Relaxed structures: Fe2CoNiB4

Shear strain was applied to Fe2CoNiB4 between [001] and [010]. The strain is the decrease of the right angle between them, in hundredths of a radian. Indices refer to the conventional cell of the ordered crystal (Pm). Only the atoms relaxed in the strained cells.

Fe2CoNiB4 (Pm), spin-polarized, relaxed in PBEsol (VASP):
{"group": "Pm", "cell": {"a": 5.216, "b": 2.992, "c": 7.851, "beta": 90.85}, "sites": [["B", "1a", 0.0241, 0, 0.1911], ["B", "1a", 0.0421, 0, 0.6881], ["B", "1a", 0.5345, 0, 0.0607], ["B", "1a", 0.535, 0, 0.5571], ["B", "1b", 0.4638, 0.5, 0.9377], ["B", "1b", 0.4665, 0.5, 0.4391], ["B", "1b", 0.9586, 0.5, 0.3147], ["B", "1b", 0.9738, 0.5, 0.8112], ["Co", "1a", 0.177, 0, 0.4354], ["Co", "1a", 0.6737, 0, 0.3104], ["Fe", "1a", 0.1766, 0, 0.9405], ["Fe", "1b", 0.3259, 0.5, 0.6861], ["Fe", "1b", 0.8221, 0.5, 0.0621], ["Fe", "1b", 0.8262, 0.5, 0.5645], ["Ni", "1a", 0.6826, 0, 0.8112], ["Ni", "1b", 0.3177, 0.5, 0.1902]]}

Fe2CoNiB4 (Pm), spin-polarized, relaxed in revTPSS (VASP):
{"group": "Pm", "cell": {"a": 5.257, "b": 2.968, "c": 7.869, "beta": 90.75}, "sites": [["B", "1a", 0.0258, 0, 0.1919], ["B", "1a", 0.0423, 0, 0.6878], ["B", "1a", 0.5341, 0, 0.061], ["B", "1a", 0.5364, 0, 0.5573], ["B", "1b", 0.4628, 0.5, 0.9372], ["B", "1b", 0.4658, 0.5, 0.4385], ["B", "1b", 0.959, 0.5, 0.3152], ["B", "1b", 0.9715, 0.5, 0.8109], ["Co", "1a", 0.1783, 0, 0.436], ["Co", "1a", 0.6735, 0, 0.3104], ["Fe", "1a", 0.1755, 0, 0.9403], ["Fe", "1b", 0.3263, 0.5, 0.6864], ["Fe", "1b", 0.8219, 0.5, 0.0621], ["Fe", "1b", 0.8266, 0.5, 0.5639], ["Ni", "1a", 0.6817, 0, 0.8107], ["Ni", "1b", 0.3185, 0.5, 0.1902]]}

Fe2CoNiB4 (Pm), +1.8% shear strain between [001] and [010], spin-polarized, relaxed in PBEsol (VASP):
16
Lattice="-0.0768 -0.0007 -5.2158 -0.0269 -2.9913 0 -7.8516 -0.0707 -0.0001" pbc="T T T"
B -1.571 -1.511 -5.079
B -5.468 -1.548 -5
Fe -7.441 -1.559 -4.288
Fe -3.496 -1.524 -4.309
Ni -1.562 -3.003 -3.56
Co -5.467 -0.049 -3.514
B -7.416 -0.069 -2.788
B -3.518 -0.034 -2.791
B -4.453 -1.532 -2.433
B -0.538 -1.498 -2.419
Ni -6.396 -1.554 -1.657
Fe -2.503 -1.52 -1.7
Co -4.446 -0.042 -0.923
Fe -0.481 -0.007 -0.921
B -2.479 -3.012 -0.22
B -6.38 -3.047 -0.126

Fe2CoNiB4 (Pm), +3.6% shear strain between [001] and [010], spin-polarized, relaxed in PBEsol (VASP):
16
Lattice="-0.0768 -0.0014 -5.2158 -0.0538 -2.9913 0 -7.8516 -0.1414 -0.0001" pbc="T T T"
B -1.584 -1.527 -5.078
B -5.481 -1.599 -5
Fe -7.455 -1.623 -4.288
Fe -3.51 -1.553 -4.309
Ni -1.589 -3.015 -3.56
Co -5.467 -0.099 -3.514
B -7.416 -0.138 -2.788
B -3.519 -0.067 -2.791
B -4.466 -1.569 -2.432
B -0.552 -1.501 -2.418
Ni -6.409 -1.613 -1.658
Fe -2.516 -1.544 -1.699
Co -4.446 -0.084 -0.923
Fe -0.481 -0.014 -0.921
B -2.506 -3.033 -0.22
B -6.407 -3.102 -0.127

Fe2CoNiB4 (Pm), +5.4% shear strain between [001] and [010], spin-polarized, relaxed in PBEsol (VASP):
16
Lattice="-0.0768 -0.0021 -5.2158 -0.0807 -2.9913 0 -7.8516 -0.212 -0.0001" pbc="T T T"
B -1.597 -1.543 -5.077
B -5.495 -1.651 -4.999
Fe -7.468 -1.686 -4.289
Fe -3.524 -1.582 -4.309
Ni -1.617 -3.027 -3.559
Co -5.468 -0.148 -3.515
B -7.417 -0.207 -2.789
B -3.519 -0.101 -2.791
B -4.48 -1.605 -2.431
B -0.565 -1.504 -2.418
Ni -6.421 -1.672 -1.658
Fe -2.528 -1.569 -1.699
Co -4.445 -0.126 -0.923
Fe -0.481 -0.021 -0.921
B -2.534 -3.053 -0.219
B -6.434 -3.157 -0.129

Fe2CoNiB4 (Pm), +5.4% shear strain between [001] and [010], spin-polarized, relaxed in revTPSS (VASP):
16
Lattice="-0.0728 -0.0021 -5.2567 -0.0809 -2.9679 0.0001 -7.8692 -0.2104 0.0062" pbc="T T T"
B -1.6 -1.532 -5.103
B -5.499 -1.638 -5.036
Fe -7.481 -1.673 -4.315
Fe -3.533 -1.569 -4.342
Ni -1.622 -3.004 -3.581
Co -5.559 -3.113 -3.537
B -7.428 -0.205 -2.804
B -3.523 -0.101 -2.817
B -4.493 -1.593 -2.444
B -0.567 -1.492 -2.432
Ni -6.434 -1.658 -1.67
Fe -2.53 -1.558 -1.713
Co -4.449 -0.125 -0.933
Fe -0.482 -0.021 -0.922
B -2.541 -3.029 -0.22
B -6.441 -3.131 -0.133
